Crystal record: La3V5SiO14 (P1)

The starting structure is that of La3Ga5SiO14 (P3), with Ga replaced by V.

VASP relaxed the atoms and the lattice in PBE+U, with PBE PAW potentials (O, Si, V_pv, La), a 520 eV cutoff, Gaussian smearing of 0.05 eV, U = 3.25 eV on V d and 3×3×4 k-points along the computed cell's own vectors. r2SCAN was run once at that geometry, with no U, from the same starting spins. The spins are collinear and spin–orbit coupling is left out, so no moment has an orbital part. An atom's moment is the part within a sphere round it, so the atoms' moments needn't add up to the cell's. In a test, such moments on V to Ni lay typically 0.2 to 0.4 μB from measured ordered moments. In a test, a search of spin orders like the one below ended with antiparallel spins for three in four known antiferromagnets, and with parallel ones for seven in eight ferromagnets.

Computing times, on virtual CPUs of a shared Intel Xeon server
Method | k-points | Work | Runs | Total CPU time
PBE+U (VASP) | 3×3×4 | 1 cell of 23 atoms, relaxed | 19 | 15 h
r2SCAN (VASP) | 3×3×4 | 1 cell of 23 atoms, fixed geometry | 1 | 1.9 h
A total includes any relaxation, mostly from another method's geometry, and further runs for band edges, spin states, other properties or references, whose cells and meshes can differ.

The PBE+U formation energy is against the pure elements, each relaxed by the same method but with no U on V. It includes the fitted corrections of Wang et al. (2021) that the Materials Project uses: −0.687 eV for each O and −1.700 eV for each V. In a test on known compounds, such values lay typically 0.05 eV per atom from measured enthalpies, and over 0.18 in one case of ten. It doesn't show whether the crystal is stable against other compounds.

The crystal is triclinic, P1 (No. 1), with a = 5.266 Å, b = 8.238 Å, c = 8.265 Å, α = 60.7°, β = 89.0°, γ = 89.1°. These and the sites are of the conventional cell, and the computed one has 23 atoms.

Element | Site | Position | Spin moment in PBE+U (μB) | Spin moment in r2SCAN (μB)
O | 1a | 0.7636, 0.9947, 0.9986 | 0.00 | 0.00
O | 1a | 0.1802, 0.3406, 0.3199 | 0.00 | 0.01
O | 1a | 0.6814, 0.3089, 0.5645 | −0.01 | −0.01
O | 1a | 0.7017, 0.5487, 0.1373 | −0.01 | 0.00
O | 1a | 0.6942, 0.1394, 0.3114 | −0.01 | −0.01
O | 1a | 0.3133, 0.1920, 0.8511 | 0.00 | 0.00
O | 1a | 0.3163, 0.8365, 0.9626 | 0.00 | 0.00
O | 1a | 0.3206, 0.9561, 0.2037 | 0.00 | 0.00
O | 1a | 0.2226, 0.5623, 0.5262 | 0.00 | 0.00
O | 1a | 0.2656, 0.5262, 0.8649 | −0.01 | −0.01
O | 1a | 0.2178, 0.8968, 0.5700 | −0.02 | −0.03
O | 1a | 0.7617, 0.4653, 0.8409 | −0.02 | −0.01
O | 1a | 0.7393, 0.8437, 0.6989 | −0.02 | −0.01
O | 1a | 0.7366, 0.6974, 0.4677 | −0.03 | −0.03
Si | 1a | 0.4526, 0.9938, 0.0043 | 0.00 | 0.00
V | 1a | 0.5327, 0.6626, 0.8990 | 1.92 | 1.89
V | 1a | 0.5239, 0.9017, 0.4392 | 1.91 | 1.88
V | 1a | 0.5037, 0.4360, 0.6872 | 1.90 | 1.87
V | 1a | 0.0013, 0.6716, 0.6556 | 1.90 | 1.86
V | 1a | 0.5399, 0.3366, 0.3410 | 1.86 | 1.78
La | 1a | 0.0185, 0.6678, 0.2498 | 0.02 | 0.03
La | 1a | 0.0274, 0.2586, 0.0841 | 0.02 | 0.02
La | 1a | 0.0108, 0.0859, 0.6709 | 0.02 | 0.03

Property | Method and value
Net spin moment of the 23-atom cell | PBE+U gives 10.00 μB, r2SCAN gives 10.00 μB
Formation energy | PBE+U gives −3.063 eV/atom
Volume | PBE+U gives 13.59 Å³ per atom

In PBE+U the state given has parallel spins, and a gap at the computed k-points. Its spins started with sizes of 3 μB on V. The crystal was first relaxed from a start with parallel spins, and two other patterns of signs were then tried at that geometry. The first state was taken further. The nearest other had antiparallel spins that don't cancel, with a net moment of 6.00 μB for this cell, and lay 4 meV per atom of V above it. So small a difference leaves the true order open. While the symmetry was kept, the lowest of these states had partly filled d levels and no gap. So it was relaxed again with no symmetry, which lets the d orbitals fill otherwise. That lowered it by 23 meV per atom, and gave the structure and values here. The orders weren't compared again. Any distortions of under 0.02 Å were then averaged out. The crystal started in the space group P3 and ended in P1. That change may belong to this one state at 0 K, and need not be seen in a sample.